Relaxed structures: Ti4GaC2S

In Ti4GaC2S, one Ga atom in 4 was replaced by Zn, Ge or Hg. All runs used one cell of 32 atoms, in which the atoms and the lattice relaxed.

Ti4GaC2S (P-6m2), relaxed in r2SCAN+SOC:
{"group": "P-6m2", "cell": {"a": 3.136, "c": 12.262}, "sites": [["C", "2i", "2/3", "1/3", 0.2669], ["Ga", "1a", 0, 0, 0], ["S", "1d", "1/3", "2/3", 0.5], ["Ti", "2g", 0, 0, 0.3609], ["Ti", "2h", "1/3", "2/3", 0.1767]]}

Zn substituting for Ga in Ti4GaC2S (P-6m2), 1 in 4, relaxed in r2SCAN:
{"group": "P-6m2", "cell": {"a": 6.269, "c": 12.302}, "sites": [["C", "2i", "2/3", "1/3", 0.267], ["C", "6n", 0.1665, 0.3331, 0.2675], ["Ga", "3j", 0.3323, 0.1661, 0], ["S", "1b", 0, 0, 0.5], ["S", "3k", 0.5, 0.0001, 0.5], ["Ti", "2g", 0, 0, 0.1777], ["Ti", "2h", "1/3", "2/3", 0.3614], ["Ti", "6n", 0.0008, 0.5004, 0.1777], ["Ti", "6n", 0.3332, 0.1666, 0.3613], ["Zn", "1c", "1/3", "2/3", 0]]}

Zn substituting for Ga in Ti4GaC2S (P-6m2), 1 in 4, relaxed in PBEsol:
{"group": "P-6m2", "cell": {"a": 6.208, "c": 12.227}, "sites": [["C", "2i", "2/3", "1/3", 0.2671], ["C", "6n", 0.1666, 0.3332, 0.2675], ["Ga", "3j", 0.3319, 0.1659, 0], ["S", "1b", 0, 0, 0.5], ["S", "3k", 0.5, 0.0001, 0.5], ["Ti", "2g", 0, 0, 0.178], ["Ti", "2h", "1/3", "2/3", 0.3621], ["Ti", "6n", 0.0006, 0.5003, 0.1779], ["Ti", "6n", 0.3331, 0.1666, 0.362], ["Zn", "1c", "1/3", "2/3", 0]]}

Zn substituting for Ga in Ti4GaC2S (P-6m2), 1 in 4, relaxed in r2SCAN+SOC:
{"group": "P-6m2", "cell": {"a": 6.269, "c": 12.3}, "sites": [["C", "2i", "2/3", "1/3", 0.267], ["C", "6n", 0.1665, 0.3331, 0.2675], ["Ga", "3j", 0.3323, 0.1661, 0], ["S", "1b", 0, 0, 0.5], ["S", "3k", 0.5, 0.0001, 0.5], ["Ti", "2g", 0, 0, 0.1777], ["Ti", "2h", "1/3", "2/3", 0.3613], ["Ti", "6n", 0.0008, 0.5004, 0.1777], ["Ti", "6n", 0.3332, 0.1666, 0.3612], ["Zn", "1c", "1/3", "2/3", 0]]}

Zn substituting for Ga in Ti4GaC2S (P-6m2), 1 in 4, relaxed in HSE06:
{"group": "P-6m2", "cell": {"a": 6.224, "c": 12.307}, "sites": [["C", "2i", "2/3", "1/3", 0.2679], ["C", "6n", 0.1665, 0.3331, 0.2684], ["Ga", "3j", 0.3332, 0.1666, 0], ["S", "1b", 0, 0, 0.5], ["S", "3k", 0.5, 0.0001, 0.5], ["Ti", "2g", 0, 0, 0.1795], ["Ti", "2h", "1/3", "2/3", 0.362], ["Ti", "6n", 0.0007, 0.5004, 0.1797], ["Ti", "6n", 0.3331, 0.1665, 0.3618], ["Zn", "1c", "1/3", "2/3", 0]]}

Ge substituting for Ga in Ti4GaC2S (P-6m2), 1 in 4, relaxed in r2SCAN:
{"group": "P-6m2", "cell": {"a": 6.274, "c": 12.211}, "sites": [["C", "2i", "2/3", "1/3", 0.2657], ["C", "6n", 0.167, 0.334, 0.2662], ["Ga", "3j", 0.326, 0.163, 0], ["Ge", "1c", "1/3", "2/3", 0], ["S", "1b", 0, 0, 0.5], ["S", "3k", 0.5, 0.0001, 0.5], ["Ti", "2g", 0, 0, 0.1767], ["Ti", "2h", "1/3", "2/3", 0.3603], ["Ti", "6n", 0.3338, 0.1669, 0.3605], ["Ti", "6n", 0.5001, 0.0003, 0.1748]]}

Ge substituting for Ga in Ti4GaC2S (P-6m2), 1 in 4, relaxed in PBEsol:
{"group": "P-6m2", "cell": {"a": 6.21, "c": 12.146}, "sites": [["C", "2i", "2/3", "1/3", 0.2658], ["C", "6n", 0.167, 0.3339, 0.2663], ["Ga", "3j", 0.3277, 0.1639, 0], ["Ge", "1c", "1/3", "2/3", 0], ["S", "1b", 0, 0, 0.5], ["S", "3k", 0.5, 0.0001, 0.5], ["Ti", "2g", 0, 0, 0.1768], ["Ti", "2h", "1/3", "2/3", 0.3613], ["Ti", "6n", 0.0001, 0.5, 0.1751], ["Ti", "6n", 0.3338, 0.1669, 0.3614]]}

Ge substituting for Ga in Ti4GaC2S (P-6m2), 1 in 4, relaxed in r2SCAN+SOC:
{"group": "P-6m2", "cell": {"a": 6.274, "c": 12.21}, "sites": [["C", "2i", "2/3", "1/3", 0.2657], ["C", "6n", 0.167, 0.3341, 0.2662], ["Ga", "3j", 0.3259, 0.1629, 0], ["Ge", "1c", "1/3", "2/3", 0], ["S", "1b", 0, 0, 0.5], ["S", "3k", 0.5, 0.0001, 0.5], ["Ti", "2g", 0, 0, 0.1767], ["Ti", "2h", "1/3", "2/3", 0.3603], ["Ti", "6n", 0.3338, 0.1669, 0.3605], ["Ti", "6n", 0.5001, 0.0003, 0.1748]]}

Ge substituting for Ga in Ti4GaC2S (P-6m2), 1 in 4, relaxed in HSE06:
{"group": "P-6m2", "cell": {"a": 6.231, "c": 12.189}, "sites": [["C", "2i", "2/3", "1/3", 0.2664], ["C", "6n", 0.167, 0.334, 0.2668], ["Ga", "3j", 0.3264, 0.1632, 0], ["Ge", "1c", "1/3", "2/3", 0], ["S", "1b", 0, 0, 0.5], ["S", "3k", 0.5, 0, 0.5], ["Ti", "2g", 0, 0, 0.178], ["Ti", "2h", "1/3", "2/3", 0.3606], ["Ti", "6n", 0.3338, 0.1669, 0.3608], ["Ti", "6n", 0.5002, 0.0004, 0.1762]]}

Hg substituting for Ga in Ti4GaC2S (P-6m2), 1 in 4, relaxed in r2SCAN:
{"group": "P-6m2", "cell": {"a": 6.283, "c": 12.378}, "sites": [["C", "2i", "2/3", "1/3", 0.2695], ["C", "6n", 0.1665, 0.333, 0.2688], ["Ga", "3j", 0.3287, 0.1644, 0], ["Hg", "1c", "1/3", "2/3", 0], ["S", "1b", 0, 0, 0.5], ["S", "3k", 0.0003, 0.5001, 0.5], ["Ti", "2g", 0, 0, 0.1794], ["Ti", "2h", "1/3", "2/3", 0.362], ["Ti", "6n", 0.3327, 0.1663, 0.3623], ["Ti", "6n", 0.5009, 0.0018, 0.1807]]}

Hg substituting for Ga in Ti4GaC2S (P-6m2), 1 in 4, relaxed in PBEsol:
{"group": "P-6m2", "cell": {"a": 6.22, "c": 12.306}, "sites": [["C", "2i", "2/3", "1/3", 0.2698], ["C", "6n", 0.1665, 0.3331, 0.2688], ["Ga", "3j", 0.3289, 0.1645, 0], ["Hg", "1c", "1/3", "2/3", 0], ["S", "1b", 0, 0, 0.5], ["S", "3k", 0.0003, 0.5001, 0.5], ["Ti", "2g", 0, 0, 0.1796], ["Ti", "2h", "1/3", "2/3", 0.3628], ["Ti", "6n", 0.3326, 0.1663, 0.3631], ["Ti", "6n", 0.5009, 0.0019, 0.1809]]}

Hg substituting for Ga in Ti4GaC2S (P-6m2), 1 in 4, relaxed in r2SCAN+SOC:
{"group": "P-6m2", "cell": {"a": 6.282, "c": 12.368}, "sites": [["C", "2i", "2/3", "1/3", 0.2693], ["C", "6n", 0.1665, 0.3331, 0.2686], ["Ga", "3j", 0.3278, 0.1639, 0], ["Hg", "1c", "1/3", "2/3", 0], ["S", "1b", 0, 0, 0.5], ["S", "3k", 0.0002, 0.5001, 0.5], ["Ti", "2g", 0, 0, 0.1794], ["Ti", "2h", "1/3", "2/3", 0.3619], ["Ti", "6n", 0.3328, 0.1664, 0.3622], ["Ti", "6n", 0.5008, 0.0016, 0.1804]]}

Hg substituting for Ga in Ti4GaC2S (P-6m2), 1 in 4, relaxed in HSE06:
{"group": "P-6m2", "cell": {"a": 6.237, "c": 12.373}, "sites": [["C", "2i", "2/3", "1/3", 0.2702], ["C", "6n", 0.1665, 0.333, 0.2695], ["Ga", "3j", 0.3288, 0.1644, 0], ["Hg", "1c", "1/3", "2/3", 0], ["S", "1b", 0, 0, 0.5], ["S", "3k", 0.0002, 0.5001, 0.5], ["Ti", "2g", 0, 0, 0.1811], ["Ti", "2h", "1/3", "2/3", 0.3625], ["Ti", "6n", 0.3327, 0.1664, 0.3628], ["Ti", "6n", 0.5008, 0.0016, 0.1823]]}
